Computed properties of PbWF6 (Fm-3m)

PbWF6 was derived from CaWF6 (R-3) by replacing Ca by Pb.

How was it computed?
We optimised the atoms and lattice with plane-wave r2SCAN in our DFT code, keeping the symmetry. For comparison we relaxed it with PBEsol (our DFT code), the machine-learned potential PET-MAD-S 1.6 and MS-PBEl (VASP).

Computing times, on virtual CPUs of a shared AMD EPYC server
Method | k-points | One run
r2SCAN (our DFT code) | 7×7×7 | 18 s on 1 CPU
r2SCAN (VASP) | 7×7×7 | not given
PBEsol (our DFT code) | 7×7×7 | 16 s on 1 CPU
rSCAN (VASP) | 7×7×7 | not given
MS-PBEl (VASP) | 7×7×7 | not given
PET-MAD-S 1.6 | n/a | under 1 s on 1 CPU
One run is the wall time to compute the 8-atom cell from scratch, at fixed geometry with those k-points, plus any analysis of its bands, orbitals and charges, which differs between methods.

MS-PBEl is a meta-GGA “made simple”, meant for molecules on metals. The density of states is a broadened average over interpolated bands, and can be 20% or more from the value at the Fermi level itself. A review of the runs doubts the density of states, as the average over energy may be far from the value at the Fermi level itself, and can even change the other way.

What does the calculation predict?
Property | r2SCAN | PBEsol | PET-MAD-S 1.6 | MS-PBEl
Formation energy (eV/atom) | −2.415 | −2.240 | −2.466 | −2.050
Volume per atom (Å³) | 21.58 | 21.42 | 21.77 | 22.22
Bulk modulus (GPa) | n/a | 51 | 51 | n/a
Density of states at E_F (states/eV per atom) | 1.98 | 1.93 | n/a | 1.99
Shear modulus (GPa) | n/a | 12 | 13 | n/a
Highest phonon at Γ (cm⁻¹) | 610 | 589 | 601 | n/a

It has no band gap in r2SCAN, and the states at the Fermi level are mainly W d. The hybrid HSE06 in our DFT code has no result, as its electronic state failed the program's own checks. The hybrid HSE06 in the program VASP has no result, as it failed a test of convergence.

What is known of its stability?
At 0 K, r2SCAN finds it unstable, with imaginary vibration at the zone centre (down to 31i cm⁻¹).

Where are the atoms?
Cubic, Fm-3m (No. 225), with a = 8.839 Å
F 24e (0, 0, 0.278)
Pb 4a (0, 0, 0)
W 4b (0, 0, 1/2)